Relaxed structures: InGa5P4As2

In InGa5P4As2, one As atom in 4 was replaced by Si, S or Se. All runs used one cell of 24 atoms, in which the atoms and the lattice relaxed.

InGa5P4As2 (C222), relaxed in r2SCAN+D3(BJ)-ATM:
{"group": "C222", "cell": {"a": 5.582, "b": 16.705, "c": 5.582}, "sites": [["As", "4k", 0.25, 0.25, 0.2447], ["Ga", "2d", 0, 0, 0.5], ["Ga", "4g", 0, 0.1637, 0], ["Ga", "4h", 0, 0.3341, 0.5], ["In", "2b", 0, 0.5, 0], ["P", "8l", 0.2387, 0.0859, 0.7371]]}

Si substituting for As in InGa5P4As2 (C222), 1 in 4, relaxed in r2SCAN:
24
Lattice="5.5681 -0.0006 -5.5695 -5.5681 0.0006 -5.5695 -2.785 8.4635 0" pbc="T T T"
Si -1.393 4.232 -9.717
Ga -0.04 2.766 -8.389
Ga -2.745 5.697 -8.389
As -4.169 4.246 -6.992
As 1.384 4.217 -6.992
P -1.324 1.45 -6.884
P -1.461 7.014 -6.884
Ga 0 0 -5.558
Ga -2.787 2.808 -5.572
Ga 0.002 5.655 -5.572
Ga 2.816 2.811 -5.534
Ga -5.601 5.652 -5.534
P 1.324 1.465 -4.254
P -4.109 6.999 -4.254
P -4.234 1.446 -4.246
P 1.449 7.017 -4.246
As -1.393 4.232 -4.148
In 2.777 0.012 -2.785
Ga 0.006 2.781 -2.78
Ga -2.791 5.683 -2.78
In -5.562 8.452 -2.785
P -1.333 1.458 -1.328
P -1.452 7.006 -1.328
Ga 0 0 -0.01

Si substituting for As in InGa5P4As2 (C222), 1 in 4, relaxed in PBEsol:
24
Lattice="5.5523 -0.0008 -5.5538 -5.5523 0.0008 -5.5538 -2.7774 8.4408 0" pbc="T T T"
Si -1.389 4.22 -9.687
Ga -0.041 2.754 -8.367
Ga -2.736 5.686 -8.367
As -4.157 4.239 -6.974
As 1.379 4.202 -6.974
P -1.321 1.444 -6.864
P -1.456 6.997 -6.864
Ga -2.78 2.8 -5.557
Ga 0.002 5.641 -5.557
Ga 0 0 -5.541
Ga 2.809 2.804 -5.518
Ga -5.586 5.636 -5.518
P -4.22 1.44 -4.233
P 1.321 1.461 -4.243
P -4.098 6.979 -4.243
P 1.443 7 -4.233
As -1.389 4.22 -4.135
In 2.767 0.013 -2.778
Ga 0.007 2.77 -2.771
Ga -2.784 5.671 -2.771
In -5.545 8.428 -2.778
P -1.331 1.453 -1.324
P -1.447 6.988 -1.324
Ga 0 0 -0.01

Si substituting for As in InGa5P4As2 (C222), 1 in 4, relaxed in r2SCAN+D3(BJ)-ATM:
24
Lattice="5.5471 -0.0006 -5.5487 -5.5471 0.0006 -5.5487 -2.7745 8.4348 0" pbc="T T T"
Si -1.387 4.217 -9.68
Ga -0.04 2.756 -8.358
Ga -2.734 5.679 -8.358
As -4.153 4.233 -6.967
As 1.378 4.202 -6.967
P -1.319 1.445 -6.857
P -1.456 6.99 -6.857
Ga -2.776 2.799 -5.551
Ga 0.002 5.636 -5.551
Ga 0 0 -5.536
Ga 2.805 2.803 -5.513
Ga -5.58 5.632 -5.513
P -4.218 1.442 -4.23
P 1.318 1.461 -4.239
P -4.093 6.974 -4.239
P 1.443 6.993 -4.23
As -1.387 4.217 -4.132
In 2.766 0.012 -2.775
Ga 0.006 2.771 -2.769
Ga -2.781 5.664 -2.769
In -5.54 8.423 -2.775
P -1.328 1.453 -1.322
P -1.447 6.981 -1.322
Ga 0 0 -0.01

S substituting for As in InGa5P4As2 (C222), 1 in 4, relaxed in r2SCAN:
24
Lattice="5.6243 0.0213 -5.6073 -5.6243 -0.0213 -5.6073 -2.7801 8.342 0" pbc="T T T"
Ga 0 0 -11.206
S -1.39 4.171 -9.787
In 2.799 0.043 -8.396
Ga 0.019 2.741 -8.394
Ga -2.8 5.601 -8.394
In -5.579 8.299 -8.396
P -1.345 1.441 -6.955
As -4.198 4.137 -7.047
As 1.418 4.205 -7.047
P -1.435 6.901 -6.955
Ga 0 0 -5.626
Ga -2.795 2.759 -5.598
Ga 2.791 2.761 -5.617
Ga -5.571 5.581 -5.617
Ga 0.015 5.583 -5.598
P -4.296 1.442 -4.288
P 1.359 1.42 -4.272
P -4.139 6.922 -4.272
P 1.516 6.9 -4.288
As -1.39 4.171 -4.176
Ga 0.011 2.719 -2.809
Ga -2.791 5.623 -2.809
P -1.33 1.442 -1.317
P -1.45 6.9 -1.317

S substituting for As in InGa5P4As2 (C222), 1 in 4, relaxed in PBEsol:
24
Lattice="5.6097 0.0173 -5.596 -5.6097 -0.0173 -5.596 -2.7788 8.3189 0" pbc="T T T"
Ga 0 0 -11.184
S -1.389 4.159 -9.768
In 2.789 0.045 -8.378
Ga 0.014 2.734 -8.381
Ga -2.793 5.585 -8.381
In -5.568 8.274 -8.378
As -4.192 4.124 -7.033
As 1.413 4.195 -7.033
P -1.344 1.437 -6.942
P -1.434 6.882 -6.942
Ga 0 0 -5.62
Ga -2.789 2.751 -5.587
Ga 2.786 2.754 -5.602
Ga -5.565 5.565 -5.602
Ga 0.01 5.568 -5.587
P -4.286 1.44 -4.279
P 1.358 1.408 -4.262
P -4.136 6.911 -4.262
P 1.507 6.879 -4.279
As -1.389 4.159 -4.166
Ga 0.008 2.704 -2.806
Ga -2.787 5.615 -2.806
P -1.328 1.438 -1.313
P -1.451 6.881 -1.313

S substituting for As in InGa5P4As2 (C222), 1 in 4, relaxed in r2SCAN+D3(BJ)-ATM:
24
Lattice="5.6045 0.0229 -5.5863 -5.6045 -0.0229 -5.5863 -2.7679 8.305 0" pbc="T T T"
Ga 0 0 -11.164
S -1.384 4.152 -9.752
In 2.788 0.046 -8.363
Ga 0.019 2.729 -8.364
Ga -2.786 5.576 -8.364
In -5.556 8.259 -8.363
As -4.181 4.118 -7.022
As 1.413 4.187 -7.022
P -1.34 1.435 -6.93
P -1.428 6.87 -6.93
Ga 0 0 -5.605
Ga -2.784 2.747 -5.577
Ga 2.782 2.752 -5.594
Ga -5.55 5.553 -5.594
Ga 0.016 5.558 -5.577
P -4.281 1.436 -4.274
P 1.356 1.413 -4.256
P -4.124 6.892 -4.256
P 1.513 6.869 -4.274
As -1.384 4.152 -4.16
Ga 0.012 2.706 -2.799
Ga -2.78 5.599 -2.799
P -1.324 1.438 -1.311
P -1.444 6.867 -1.311

Se substituting for As in InGa5P4As2 (C222), 1 in 4, relaxed in r2SCAN:
24
Lattice="5.6402 0.0131 -5.6278 -5.6402 -0.0131 -5.6278 -2.8005 8.3914 0" pbc="T T T"
Ga 0 0 -11.25
Se -1.4 4.196 -9.822
In 2.818 0.015 -8.438
Ga 0.059 2.699 -8.385
Ga -2.859 5.693 -8.385
In -5.618 8.377 -8.438
As -4.216 4.165 -7.07
As 1.415 4.226 -7.07
P -1.352 1.434 -6.963
P -1.448 6.957 -6.963
Ga 2.763 2.726 -5.684
Ga -5.564 5.665 -5.684
Ga 0 0 -5.629
Ga -2.805 2.779 -5.616
Ga 0.004 5.612 -5.616
P -4.293 1.436 -4.302
P 1.345 1.433 -4.286
P -4.145 6.958 -4.286
P 1.492 6.955 -4.302
As -1.4 4.196 -4.191
Ga 0.002 2.743 -2.821
Ga -2.802 5.649 -2.821
P -1.334 1.436 -1.338
P -1.467 6.955 -1.338

Se substituting for As in InGa5P4As2 (C222), 1 in 4, relaxed in PBEsol:
24
Lattice="5.6242 0.0076 -5.6121 -5.6242 -0.0076 -5.6121 -2.8006 8.3763 0" pbc="T T T"
Ga 0 0 -11.218
Se -1.4 4.188 -9.796
In 2.808 0.014 -8.413
Ga 0.055 2.693 -8.364
Ga -2.856 5.683 -8.364
In -5.608 8.362 -8.413
As -4.21 4.156 -7.049
As 1.41 4.221 -7.049
P -1.351 1.432 -6.944
P -1.449 6.945 -6.944
Ga 2.754 2.719 -5.668
Ga -5.555 5.657 -5.668
Ga 0 0 -5.62
Ga -2.799 2.774 -5.601
Ga -0.002 5.602 -5.601
P -4.281 1.436 -4.288
P 1.342 1.424 -4.272
P 1.48 6.941 -4.288
P -4.142 6.952 -4.272
As -1.4 4.188 -4.176
Ga -0.002 2.73 -2.815
Ga -2.798 5.646 -2.815
P -1.333 1.431 -1.332
P -1.468 6.945 -1.332

Se substituting for As in InGa5P4As2 (C222), 1 in 4, relaxed in r2SCAN+D3(BJ)-ATM:
24
Lattice="5.6192 0.0171 -5.607 -5.6192 -0.0171 -5.607 -2.7839 8.3526 0" pbc="T T T"
Ga 0 0 -11.209
Se -1.392 4.176 -9.788
In 2.807 0.019 -8.406
Ga 0.058 2.685 -8.354
Ga -2.842 5.668 -8.354
In -5.591 8.334 -8.406
As -4.195 4.145 -7.045
As 1.412 4.208 -7.045
P -1.347 1.427 -6.936
P -1.437 6.926 -6.936
Ga 2.755 2.717 -5.661
Ga -5.539 5.635 -5.661
Ga 0 0 -5.606
Ga -2.792 2.765 -5.594
Ga 0.009 5.588 -5.594
P -4.276 1.428 -4.288
P 1.342 1.429 -4.271
P -4.125 6.924 -4.271
P 1.493 6.925 -4.288
As -1.392 4.176 -4.176
Ga 0.005 2.731 -2.81
Ga -2.789 5.622 -2.81
P -1.327 1.431 -1.334
P -1.457 6.922 -1.334
